Relaxed structures: ScAlO3

Hydrostatic pressure was applied to ScAlO3. The atoms and the lattice relaxed at each pressure.

ScAlO3 (I4/mcm), at 3 GPa, relaxed in PBEsol (Quantum ESPRESSO):
{"group": "I4/mcm", "cell": {"a": 5.077, "c": 7.145}, "sites": [["Al", "4c", 0, 0, 0], ["O", "4a", 0, 0, 0.25], ["O", "8h", 0.1724, 0.3276, 0], ["Sc", "4b", 0, 0.5, 0.25]]}

ScAlO3 (I4/mcm), at 6 GPa, relaxed in PBEsol (Quantum ESPRESSO):
{"group": "I4/mcm", "cell": {"a": 5.048, "c": 7.131}, "sites": [["Al", "4c", 0, 0, 0], ["O", "4a", 0, 0, 0.25], ["O", "8h", 0.1725, 0.3275, 0], ["Sc", "4b", 0, 0.5, 0.25]]}

ScAlO3 (I4/mcm), at 12 GPa, relaxed in PBEsol (Quantum ESPRESSO):
{"group": "I4/mcm", "cell": {"a": 4.997, "c": 7.102}, "sites": [["Al", "4c", 0, 0, 0], ["O", "4a", 0, 0, 0.25], ["O", "8h", 0.1728, 0.3272, 0], ["Sc", "4b", 0, 0.5, 0.25]]}
